Relaxed structures: In4Ga3AlN8

One point defect at a time was put into In4Ga3AlN8: N vacancy (site 2 of 8); In vacancy (site 1 of 4). The perfect cell has 32 atoms. Its lattice was held, and the atoms relaxed.

A neutral N vacancy (site 2 of 8) in In4Ga3AlN8 (Cm), 32-atom cell, spin-polarized, relaxed in PBEsol:
31
Lattice="6.1688 -1.6677 0.0164 0 -6.6709 0 -0.6829 -1.6677 -10.268" pbc="T T T"
N 2.724 -6.664 -9.526
N -0.407 -3.32 -9.25
N -0.538 -6.71 -9.243
In 4.601 -6.649 -8.504
In 4.516 -3.388 -8.475
In 1.465 -3.342 -8.15
In 1.238 -6.685 -8.021
N 1.421 -4.979 -6.753
N 1.437 -1.709 -6.75
N 4.29 -6.667 -6.311
N 4.305 -3.338 -6.25
Ga 3.224 -8.341 -5.873
Ga 3.215 -5.002 -5.873
Al -0.068 -4.985 -5.542
Al -0.053 -1.688 -5.528
N 0.098 -6.667 -4.59
N 0.076 -3.34 -4.539
N 2.731 -5.001 -3.966
N 2.729 -1.664 -3.967
Ga 1.752 -6.665 -3.507
Ga 1.751 -3.337 -3.494
In 4.703 -8.332 -3.084
In 4.677 -4.994 -3.035
N 4.872 -6.68 -1.768
N 4.867 -3.309 -1.76
N 1.334 -6.661 -1.568
N 1.335 -3.337 -1.547
Ga 0.429 -5.008 -0.92
Ga 0.435 -1.656 -0.939
In 3.2 -6.751 -0.469
In 3.203 -3.227 -0.448

A neutral In vacancy (site 1 of 4) in In4Ga3AlN8 (Cm), 32-atom cell, spin-polarized, relaxed in PBEsol:
31
Lattice="6.1688 -1.6677 0.0164 0 -6.6709 0 -0.6829 -1.6677 -10.268" pbc="T T T"
N 2.762 -6.719 -9.481
N 2.775 -3.263 -9.469
N -0.462 -6.665 -9.263
N -0.43 -3.33 -9.232
In 4.605 -6.649 -8.53
In 4.617 -3.346 -8.52
In 1.285 -6.655 -8.034
In 1.31 -3.354 -8.012
N 1.398 -5.012 -6.692
N 1.392 -1.662 -6.708
N 4.278 -6.671 -6.321
N 4.273 -3.337 -6.316
Ga 3.202 -8.335 -5.887
Ga 3.208 -5.008 -5.871
Al -0.102 -5.009 -5.515
Al -0.102 -1.668 -5.52
N 0.048 -6.678 -4.551
N 0.047 -3.336 -4.566
N 2.719 -5.005 -3.967
N 2.72 -1.668 -3.977
Ga 1.726 -6.674 -3.504
Ga 1.736 -3.334 -3.519
In 4.654 -8.367 -3.026
In 4.66 -5.002 -3.021
N 4.926 -6.69 -1.807
N 4.997 -3.349 -1.795
N 1.376 -6.663 -1.559
N 1.208 -3.325 -1.639
Ga 0.48 -5.005 -0.93
Ga 0.506 -1.656 -0.887
In 3.255 -6.664 -0.531
